Relaxed structures: Mg3PdAl3Ge2

The amount of As in Mg3PdAl3Ge2 was varied, by putting it in place of one Ge atom in cells of 54, 27 and 18 atoms. In each cell the atoms and the lattice relaxed.

Mg3PdAl3Ge2 (P-62m), relaxed in HISS (our DFT code):
{"group": "P-62m", "cell": {"a": 6.726, "c": 4.01}, "sites": [["Al", "3g", 0, 0.2451, 0.5], ["Ge", "2d", "1/3", "2/3", 0.5], ["Mg", "3f", 0, 0.5961, 0], ["Pd", "1a", 0, 0, 0]]}

As substituting for Ge in Mg3PdAl3Ge2 (P-62m), 8.33% As, relaxed in r2SCAN (our DFT code):
{"group": "R3", "cell": {"a": 11.675, "c": 24.036}, "sites": [["Al", "9b", 0.0779, 0.4934, 0.5833], ["Al", "9b", 0.0808, 0.2515, 0.4165], ["Al", "9b", 0.081, 0.252, 0.5834], ["Al", "9b", 0.0814, 0.2519, 0.0833], ["Al", "9b", 0.0814, 0.4978, 0.9167], ["Al", "9b", 0.0815, 0.2516, 0.7503], ["As", "3a", 0, 0, 0.9167], ["Ge", "3a", 0, 0, 0.0826], ["Ge", "3a", 0, 0, 0.2498], ["Ge", "3a", 0, 0, 0.4167], ["Ge", "3a", 0, 0, 0.5835], ["Ge", "3a", 0, 0, 0.7506], ["Ge", "9b", 0.0001, 0.6673, 0.4167], ["Ge", "9b", 0.0015, 0.6671, 0.5833], ["Mg", "9b", 0.1961, 0.7312, 0.6673], ["Mg", "9b", 0.1961, 0.7312, 0.4994], ["Mg", "9b", 0.1979, 0.1341, 0.3335], ["Mg", "9b", 0.1979, 0.1342, 0.1663], ["Mg", "9b", 0.1984, 0.1342, 0.6669], ["Mg", "9b", 0.1984, 0.1342, 0.5], ["Pd", "9b", 0.0001, 0.3329, 0], ["Pd", "9b", 0.0002, 0.3339, 0.5]]}

As substituting for Ge in Mg3PdAl3Ge2 (P-62m), 8.33% As, relaxed in PBEsol (our DFT code):
{"group": "R3", "cell": {"a": 11.69, "c": 23.906}, "sites": [["Al", "9b", 0.0782, 0.4938, 0.5833], ["Al", "9b", 0.0809, 0.2514, 0.4165], ["Al", "9b", 0.081, 0.2519, 0.5833], ["Al", "9b", 0.0814, 0.2519, 0.0833], ["Al", "9b", 0.0815, 0.4978, 0.9167], ["Al", "9b", 0.0817, 0.4968, 0.4169], ["As", "3a", 0, 0, 0.9167], ["Ge", "3a", 0, 0, 0.0827], ["Ge", "3a", 0, 0, 0.2499], ["Ge", "3a", 0, 0, 0.4168], ["Ge", "3a", 0, 0, 0.5834], ["Ge", "3a", 0, 0, 0.7505], ["Ge", "9b", 0.0001, 0.6673, 0.4167], ["Ge", "9b", 0.0015, 0.6672, 0.5833], ["Mg", "9b", 0.1967, 0.7315, 0.6672], ["Mg", "9b", 0.1968, 0.7316, 0.4994], ["Mg", "9b", 0.1982, 0.1341, 0.1663], ["Mg", "9b", 0.1982, 0.134, 0.3335], ["Mg", "9b", 0.1986, 0.134, 0.6668], ["Mg", "9b", 0.1986, 0.134, 0.5], ["Pd", "9b", 0.0001, 0.333, 0], ["Pd", "9b", 0.0002, 0.3339, 0.5]]}

As substituting for Ge in Mg3PdAl3Ge2 (P-62m), 8.33% As, relaxed in HSE06 (our DFT code):
{"group": "R3", "cell": {"a": 11.719, "c": 23.949}, "sites": [["Al", "9b", 0.0783, 0.494, 0.5833], ["Al", "9b", 0.0811, 0.2512, 0.4164], ["Al", "9b", 0.0812, 0.2518, 0.5834], ["Al", "9b", 0.0816, 0.4966, 0.75], ["Al", "9b", 0.0817, 0.4984, 0.9167], ["Al", "9b", 0.0819, 0.2514, 0.7503], ["As", "3a", 0, 0, 0.9166], ["Ge", "3a", 0, 0, 0.0827], ["Ge", "3a", 0, 0, 0.2499], ["Ge", "3a", 0, 0, 0.4167], ["Ge", "3a", 0, 0, 0.5834], ["Ge", "3a", 0, 0, 0.7505], ["Ge", "9b", 0.0001, 0.6673, 0.4167], ["Ge", "9b", 0.0015, 0.6671, 0.5833], ["Mg", "9b", 0.1968, 0.732, 0.6672], ["Mg", "9b", 0.1969, 0.7322, 0.4994], ["Mg", "9b", 0.1985, 0.1338, 0.1663], ["Mg", "9b", 0.1985, 0.1337, 0.3335], ["Mg", "9b", 0.1989, 0.1337, 0.6668], ["Mg", "9b", 0.1989, 0.1337, 0.5], ["Pd", "9b", 0.0001, 0.3329, 0], ["Pd", "9b", 0.0002, 0.3339, 0.5]]}

As substituting for Ge in Mg3PdAl3Ge2 (P-62m), 8.33% As, relaxed in HISS (our DFT code):
{"group": "R3", "cell": {"a": 11.673, "c": 23.943}, "sites": [["Al", "9b", 0.0785, 0.4942, 0.9166], ["Al", "9b", 0.0812, 0.251, 0.7498], ["Al", "9b", 0.0814, 0.2517, 0.9167], ["Al", "9b", 0.0817, 0.4969, 0.0833], ["Al", "9b", 0.0818, 0.4987, 0.25], ["Al", "9b", 0.082, 0.2512, 0.0836], ["As", "3a", 0, 0, 0.25], ["Ge", "3a", 0, 0, 0.0839], ["Ge", "3a", 0, 0, 0.416], ["Ge", "3a", 0, 0, 0.5832], ["Ge", "3a", 0, 0, 0.75], ["Ge", "3a", 0, 0, 0.9168], ["Ge", "9b", 0.0001, 0.6673, 0.75], ["Ge", "9b", 0.0015, 0.6671, 0.9167], ["Mg", "9b", 0.1963, 0.7314, 0.0006], ["Mg", "9b", 0.1964, 0.7315, 0.8327], ["Mg", "9b", 0.1981, 0.1339, 0.6668], ["Mg", "9b", 0.1982, 0.1341, 0.4996], ["Mg", "9b", 0.1985, 0.1339, 0.8334], ["Mg", "9b", 0.1986, 0.134, 0.0002], ["Pd", "9b", 0.0001, 0.3329, 0.3333], ["Pd", "9b", 0.0003, 0.334, 0.8334]]}

As substituting for Ge in Mg3PdAl3Ge2 (P-62m), 16.7% As, relaxed in r2SCAN (our DFT code):
{"group": "R3", "cell": {"a": 11.665, "c": 12.04}, "sites": [["Al", "9b", 0.1598, 0.4115, 0.8329], ["Al", "9b", 0.1623, 0.4147, 0.1666], ["Al", "9b", 0.165, 0.4151, 0.5006], ["As", "3a", 0, 0, 0.1667], ["Ge", "3a", 0, 0, 0.4985], ["Ge", "3a", 0, 0, 0.8347], ["Ge", "9b", 0.0004, 0.6686, 0.1667], ["Mg", "9b", 0.0635, 0.8662, 0.6663], ["Mg", "9b", 0.0642, 0.8631, 0.9991], ["Mg", "9b", 0.0646, 0.863, 0.3347], ["Pd", "9b", 0.0001, 0.3331, 0]]}

As substituting for Ge in Mg3PdAl3Ge2 (P-62m), 16.7% As, relaxed in PBEsol (our DFT code):
{"group": "R3", "cell": {"a": 11.669, "c": 11.999}, "sites": [["Al", "9b", 0.1601, 0.4119, 0.8329], ["Al", "9b", 0.1622, 0.4147, 0.1666], ["Al", "9b", 0.1648, 0.415, 0.5004], ["As", "3a", 0, 0, 0.1668], ["Ge", "3a", 0, 0, 0.4986], ["Ge", "3a", 0, 0, 0.8346], ["Ge", "9b", 0.0005, 0.6687, 0.1667], ["Mg", "9b", 0.0637, 0.8661, 0.6663], ["Mg", "9b", 0.0643, 0.8636, 0.9992], ["Mg", "9b", 0.0646, 0.8635, 0.3346], ["Pd", "9b", 0.0001, 0.3331, 0]]}

As substituting for Ge in Mg3PdAl3Ge2 (P-62m), 16.7% As, relaxed in HSE06 (our DFT code):
{"group": "R3", "cell": {"a": 11.694, "c": 12.025}, "sites": [["Al", "9b", 0.1603, 0.412, 0.1662], ["Al", "9b", 0.1625, 0.4148, 0.5], ["Al", "9b", 0.1654, 0.4152, 0.8339], ["As", "3a", 0, 0, 0.5], ["Ge", "3a", 0, 0, 0.168], ["Ge", "3a", 0, 0, 0.8319], ["Ge", "9b", 0.0004, 0.6687, 0.5], ["Mg", "9b", 0.0643, 0.8665, 0.9996], ["Mg", "9b", 0.0648, 0.8637, 0.3325], ["Mg", "9b", 0.0652, 0.8636, 0.6679], ["Pd", "9b", 0.0002, 0.3331, 0.3333]]}

As substituting for Ge in Mg3PdAl3Ge2 (P-62m), 16.7% As, relaxed in HISS (our DFT code):
{"group": "R3", "cell": {"a": 11.652, "c": 12.012}, "sites": [["Al", "9b", 0.1604, 0.4121, 0.1661], ["Al", "9b", 0.1628, 0.4148, 0.5], ["Al", "9b", 0.1656, 0.4154, 0.8339], ["As", "3a", 0, 0, 0.5], ["Ge", "3a", 0, 0, 0.168], ["Ge", "3a", 0, 0, 0.832], ["Ge", "9b", 0.0003, 0.6687, 0.5], ["Mg", "9b", 0.0639, 0.8664, 0.9996], ["Mg", "9b", 0.0644, 0.8633, 0.3324], ["Mg", "9b", 0.0648, 0.8633, 0.668], ["Pd", "9b", 0.0002, 0.3337, 0]]}

As substituting for Ge in Mg3PdAl3Ge2 (P-62m), 25% As, relaxed in r2SCAN (our DFT code):
{"group": "P-6", "cell": {"a": 6.715, "c": 8.08}, "sites": [["Al", "3j", 0.0054, 0.243, 0], ["Al", "3k", 0.2434, 0.0013, 0.5], ["As", "1e", "2/3", "1/3", 0], ["Ge", "1c", "1/3", "2/3", 0], ["Ge", "1d", "1/3", "2/3", 0.5], ["Ge", "1f", "2/3", "1/3", 0.5], ["Mg", "6l", 0.0043, 0.5984, 0.253], ["Pd", "2g", 0, 0, 0.2494]]}

As substituting for Ge in Mg3PdAl3Ge2 (P-62m), 25% As, relaxed in PBEsol (our DFT code):
{"group": "P-6", "cell": {"a": 6.717, "c": 8.051}, "sites": [["Al", "3j", 0.0047, 0.243, 0], ["Al", "3k", 0.2433, 0.0011, 0.5], ["As", "1e", "2/3", "1/3", 0], ["Ge", "1c", "1/3", "2/3", 0], ["Ge", "1d", "1/3", "2/3", 0.5], ["Ge", "1f", "2/3", "1/3", 0.5], ["Mg", "6l", 0.0037, 0.598, 0.2526], ["Pd", "2g", 0, 0, 0.2495]]}

As substituting for Ge in Mg3PdAl3Ge2 (P-62m), 25% As, relaxed in HSE06 (our DFT code):
{"group": "P-6", "cell": {"a": 6.73, "c": 8.07}, "sites": [["Al", "3j", 0.0048, 0.2432, 0], ["Al", "3k", 0.2437, 0.0011, 0.5], ["As", "1e", "2/3", "1/3", 0], ["Ge", "1c", "1/3", "2/3", 0], ["Ge", "1d", "1/3", "2/3", 0.5], ["Ge", "1f", "2/3", "1/3", 0.5], ["Mg", "6l", 0.0039, 0.5991, 0.2527], ["Pd", "2g", 0, 0, 0.2494]]}

As substituting for Ge in Mg3PdAl3Ge2 (P-62m), 25% As, relaxed in HISS (our DFT code):
{"group": "P-6", "cell": {"a": 6.706, "c": 8.06}, "sites": [["Al", "3j", 0.005, 0.2436, 0], ["Al", "3k", 0.244, 0.0012, 0.5], ["As", "1e", "2/3", "1/3", 0], ["Ge", "1c", "1/3", "2/3", 0], ["Ge", "1d", "1/3", "2/3", 0.5], ["Ge", "1f", "2/3", "1/3", 0.5], ["Mg", "6l", 0.0042, 0.5987, 0.2529], ["Pd", "2g", 0, 0, 0.2493]]}

As substituting for Ge in Mg3PdAl3Ge2 (P-62m), 25% As, relaxed in optB88-vdW (CP2K):
{"group": "P-6", "cell": {"a": 6.818, "c": 8.16}, "sites": [["Al", "3j", 0.0062, 0.2441, 0], ["Al", "3k", 0.2424, 0.0001, 0.5], ["As", "1e", "2/3", "1/3", 0], ["Ge", "1c", "1/3", "2/3", 0], ["Ge", "1d", "1/3", "2/3", 0.5], ["Ge", "1f", "2/3", "1/3", 0.5], ["Mg", "6l", 0.0008, 0.5983, 0.2554], ["Pd", "2g", 0, 0, 0.2493]]}
